SrOsFeSe6 (P-31m)

This crystal was derived from BaOsFeO6 (P312) by rearranging the Fe and Os atoms into a pattern of space group P-31m, then replacing Ba by Sr, then replacing O by Se.

Method
The geometry is from PBEsol (VASP, 520 eV cutoff) under symmetry constraints. Single-point runs followed with the hybrid HSE06 (VASP), r2SCAN (VASP) and mBEEF (VASP).

Computing times, on virtual CPUs of a shared Intel Xeon server
Method | k-points | One run
PBEsol (VASP) | 6×6×3 | not given
r2SCAN (VASP) | 6×6×3 | not given
mBEEF (VASP) | 6×6×3 | not given
HSE06 (VASP) | 3×3×2 | not given
PBEsol+DMFT (w2dynamics) | 6×6×4 | 14 min on 8 CPUs
One run is the wall time to compute the 18-atom cell from scratch, at fixed geometry with those k-points, plus any analysis of its bands, orbitals and charges, which differs between methods. DMFT's k-points and times are for primitive cells, which can have fewer atoms, and one run covers its bands and all the iterations of its loop.

The cell's proportions changed by 27% as it relaxed. A machine-learned potential finds that this structure, once disturbed, distorts and gains at least 6 meV per atom. mBEEF is a meta-GGA that was fitted to molecules, solids and adsorption together. The density of states is a broadened average over interpolated bands, and can be 20% or more from the value at the Fermi level itself. Bulk SrOsFeSe6 was computed with parallel spins. At its relaxed geometry under PBEsol, one antiparallel start ends about 30 meV per magnetic atom lower, so the moment, gap and stability given are not the ground state's.

Structure
data_SrOsFeSe6
_symmetry_space_group_name_H-M 'P-31m'
_symmetry_Int_Tables_number 162
_cell_length_a 6.547
_cell_length_b 6.547
_cell_length_c 10.626
_cell_angle_alpha 90
_cell_angle_beta 90
_cell_angle_gamma 120
loop_
_atom_site_label
_atom_site_fract_x
_atom_site_fract_y
_atom_site_fract_z
Se1 0 0.4757 0.1336
Se2 0 0.3586 0.621
Fe1 0.3333 0.6667 0
Os1 0.3333 0.6667 0.5
Sr1 0 0 0.1953

Properties
Property | Method and value
Formation energy (eV/atom) | PBEsol gives −0.443
Spin moment per atom (μB) | PBEsol gives 0.12, HSE06 gives 0.42, r2SCAN gives 0.31, mBEEF gives 0.29
Volume per atom (Å³) | PBEsol gives 21.92
Density of states within 0.4 eV of E_F (states/eV per atom) | PBEsol gives 0.61, r2SCAN gives 0.50, mBEEF gives 0.49

It has no band gap in PBEsol, and the states at the Fermi level are mainly Fe d, Se p and Os d. Dynamical mean-field theory (PBEsol+DMFT in w2dynamics; U = 7.2 eV and J = 0.82 eV on Fe d; a static U of 3 eV on Se p) describes the paramagnet at 600 K. Such results depend on U and J, and some true Mott insulators stay metals. The paramagnet is a metal whose quasiparticles are damped, so its mass enhancement is rough. It has a mass enhancement of 1.9 and unscreened d moments of up to 1.3 μB.